Relaxed structures: PdAg3Au2Sn2

Biaxial strain was applied to PdAg3Au2Sn2 in the (010) plane. Positive strain is tensile. Indices refer to the conventional cell of the ordered crystal (Pm). The atoms and the rest of the lattice relaxed, so that the only stress is the imposed one.

PdAg3Au2Sn2 (Pm), relaxed in PBE (VASP):
{"group": "Pm", "cell": {"a": 5.173, "b": 4.801, "c": 6.071, "beta": 90.13}, "sites": [["Ag", "1b", 0.3257, 0.5, 0.9954], ["Ag", "1b", 0.8294, 0.5, 0.7529], ["Ag", "1b", 0.8387, 0.5, 0.2471], ["Au", "1a", 0.1617, 0, 0.7523], ["Au", "1a", 0.6769, 0, 0.4991], ["Pd", "1a", 0.1749, 0, 0.251], ["Sn", "1a", 0.6688, 0, 0.0132], ["Sn", "1b", 0.3239, 0.5, 0.4889]]}

PdAg3Au2Sn2 (Pm), -0.5% biaxial strain in the (010) plane, relaxed in PBE (VASP):
{"group": "Pm", "cell": {"a": 5.147, "b": 4.833, "c": 6.04, "beta": 90.11}, "sites": [["Ag", "1b", 0.3267, 0.5, 0.9954], ["Ag", "1b", 0.8302, 0.5, 0.7527], ["Ag", "1b", 0.838, 0.5, 0.2469], ["Au", "1a", 0.1624, 0, 0.752], ["Au", "1a", 0.676, 0, 0.5], ["Pd", "1a", 0.1735, 0, 0.2505], ["Sn", "1a", 0.6696, 0, 0.0133], ["Sn", "1b", 0.3236, 0.5, 0.489]]}

PdAg3Au2Sn2 (Pm), +0.5% biaxial strain in the (010) plane, relaxed in PBE (VASP):
{"group": "Pm", "cell": {"a": 5.199, "b": 4.773, "c": 6.101, "beta": 90.11}, "sites": [["Ag", "1b", 0.3249, 0.5, 0.9952], ["Ag", "1b", 0.8289, 0.5, 0.7531], ["Ag", "1b", 0.8399, 0.5, 0.2474], ["Au", "1a", 0.1603, 0, 0.7525], ["Au", "1a", 0.6775, 0, 0.4982], ["Pd", "1a", 0.1762, 0, 0.2515], ["Sn", "1a", 0.6676, 0, 0.0133], ["Sn", "1b", 0.3246, 0.5, 0.4889]]}

PdAg3Au2Sn2 (Pm), +1% biaxial strain in the (010) plane, relaxed in PBE (VASP):
{"group": "Pm", "cell": {"a": 5.224, "b": 4.744, "c": 6.131, "beta": 90.11}, "sites": [["Ag", "1b", 0.3238, 0.5, 0.995], ["Ag", "1b", 0.8278, 0.5, 0.7532], ["Ag", "1b", 0.8412, 0.5, 0.2475], ["Au", "1a", 0.1592, 0, 0.7527], ["Au", "1a", 0.6785, 0, 0.497], ["Pd", "1a", 0.178, 0, 0.2522], ["Sn", "1a", 0.6665, 0, 0.0134], ["Sn", "1b", 0.3251, 0.5, 0.4889]]}

PdAg3Au2Sn2 (Pm), +1% biaxial strain in the (010) plane, other dimensions held, relaxed in PBE (VASP):
{"group": "Pm", "cell": {"a": 5.224, "b": 4.802, "c": 6.131, "beta": 90.11}, "sites": [["Ag", "1b", 0.3236, 0.5, 0.9949], ["Ag", "1b", 0.8282, 0.5, 0.7528], ["Ag", "1b", 0.8405, 0.5, 0.2471], ["Au", "1a", 0.1593, 0, 0.7532], ["Au", "1a", 0.679, 0, 0.4973], ["Pd", "1a", 0.1777, 0, 0.2522], ["Sn", "1a", 0.6669, 0, 0.0136], ["Sn", "1b", 0.3248, 0.5, 0.4889]]}
